Relaxed structures: AlBN2

One point defect at a time was put into AlBN2: B vacancy; N vacancy (next to 1 B); N vacancy (next to 1 Al and 3 B). The perfect cell has 28 atoms. Its lattice was held, and the atoms relaxed.

A neutral B vacancy in AlBN2 (R3m), 28-atom cell, spin-polarized, relaxed in PBE (VASP):
{"group": "R3", "cell": {"a": 7.583, "c": 14.065}, "sites": [["Al", "3a", 0, 0, 0.5036], ["Al", "9b", 0.0457, 0.808, 0.1635], ["Al", "9b", 0.1445, 0.4235, 0.5068], ["B", "9b", 0.0895, 0.6809, 0.325], ["B", "9b", 0.156, 0.4443, 0.9955], ["N", "3a", 0, 0, 0.3646], ["N", "3a", 0, 0, 0.8738], ["N", "9b", 0.0377, 0.8052, 0.5603], ["N", "9b", 0.0386, 0.5968, 0.702], ["N", "9b", 0.1321, 0.3796, 0.3733], ["N", "9b", 0.1442, 0.4327, 0.8838]]}

A neutral N vacancy (next to 1 B) in AlBN2 (R3m), 28-atom cell, spin-polarized, relaxed in PBE (VASP):
{"group": "R3", "cell": {"a": 7.583, "c": 14.065}, "sites": [["Al", "3a", 0, 0, 0.2143], ["Al", "9b", 0.0529, 0.813, 0.8824], ["Al", "9b", 0.159, 0.4492, 0.2142], ["B", "3a", 0, 0, 0.7276], ["B", "9b", 0.0516, 0.8116, 0.3754], ["B", "9b", 0.1403, 0.4266, 0.7091], ["N", "3a", 0, 0, 0.0796], ["N", "9b", 0.0473, 0.8104, 0.7481], ["N", "9b", 0.0542, 0.8099, 0.2671], ["N", "9b", 0.1406, 0.4258, 0.0789], ["N", "9b", 0.1421, 0.4205, 0.6006]]}

A neutral N vacancy (next to 1 Al and 3 B) in AlBN2 (R3m), 28-atom cell, spin-polarized, relaxed in PBE (VASP):
{"group": "R3", "cell": {"a": 7.583, "c": 14.065}, "sites": [["Al", "3a", 0, 0, 0.3293], ["Al", "9b", 0.0507, 0.816, 0.0315], ["Al", "9b", 0.1428, 0.4312, 0.358], ["B", "3a", 0, 0, 0.8625], ["B", "9b", 0.0265, 0.8719, 0.5022], ["B", "9b", 0.0808, 0.364, 0.8545], ["N", "3a", 0, 0, 0.7469], ["N", "9b", 0.047, 0.8173, 0.4027], ["N", "9b", 0.098, 0.8737, 0.9036], ["N", "9b", 0.1412, 0.4235, 0.755], ["N", "9b", 0.1528, 0.443, 0.2216]]}
